Relaxed structures: YPdBi2

Films of YPdBi2 with (100) faces were cut to different thicknesses. Each has the bulk's composition, and bare surfaces. Indices refer to the conventional cell of the ordered crystal (P4/nmm). The in-plane lattice was held at the bulk's, and all atoms relaxed.

YPdBi2 (P4/nmm), relaxed in PBEsol (GPAW):
{"group": "P4/nmm", "origin": 2, "cell": {"a": 4.577, "c": 9.304}, "sites": [["Bi", "2b", 0.25, 0.75, 0.5], ["Bi", "2c", 0.25, 0.25, 0.1724], ["Pd", "2a", 0.25, 0.75, 0], ["Y", "2c", 0.25, 0.25, 0.7716]]}

The (100) surface of YPdBi2 (P4/nmm), 4.6 Å film, relaxed in PBEsol (GPAW):
8
Lattice="4.5774 0 0 0 9.3036 0 0 0 15.2887" pbc="T T F"
Bi 0 0.812 5.736
Bi 2.289 4.806 6.595
Pd 2.289 8.946 6.791
Y 0 7.221 7.281
Y 2.289 2.082 8.008
Pd 0 0.357 8.497
Bi 0 4.497 8.694
Bi 2.289 8.492 9.552

The (100) surface of YPdBi2 (P4/nmm), 6.9 Å film, relaxed in PBEsol (GPAW):
12
Lattice="4.5774 0 0 0 9.3036 0 0 0 17.5773" pbc="T T F"
Bi 0 1.408 6.205
Bi 2.289 4.747 6.46
Y 0 7.241 6.657
Pd 2.289 0.037 6.893
Pd 0 0.172 8.789
Y 2.289 2.224 8.789
Bi 0 4.663 8.789
Bi 2.289 7.419 8.789
Pd 2.289 0.037 10.684
Y 0 7.241 10.92
Bi 2.289 4.747 11.117
Bi 0 1.408 11.373

The (100) surface of YPdBi2 (P4/nmm), 6.9 Å film, relaxed in r2SCAN (VASP):
12
Lattice="4.6275 0 0 0 9.4726 0 0 0 17.5773" pbc="T T F"
Bi 0 1.227 6.066
Bi 2.314 4.882 6.428
Y 0 7.314 6.722
Pd 2.314 0.105 6.94
Pd 0 0.398 8.789
Y 2.314 2.333 8.789
Bi 0 4.749 8.789
Bi 2.314 7.561 8.789
Pd 2.314 0.105 10.637
Y 0 7.314 10.855
Bi 2.314 4.882 11.149
Bi 0 1.227 11.512

The (100) surface of YPdBi2 (P4/nmm), 9.2 Å film, relaxed in PBEsol (GPAW):
16
Lattice="4.5774 0 0 0 9.3036 0 0 0 19.866" pbc="T T F"
Bi 0 1.304 6.005
Bi 2.289 4.417 6.53
Y 0 7.27 6.747
Pd 2.289 9.246 6.736
Pd 0 0.113 8.563
Bi 0 4.671 8.636
Y 2.289 2.076 8.726
Bi 2.289 7.664 8.946
Bi 0 1.639 10.92
Y 0 7.228 11.14
Bi 2.289 4.632 11.23
Pd 2.289 9.191 11.303
Pd 0 0.058 13.13
Y 2.289 2.033 13.119
Bi 0 4.887 13.336
Bi 2.289 8 13.861
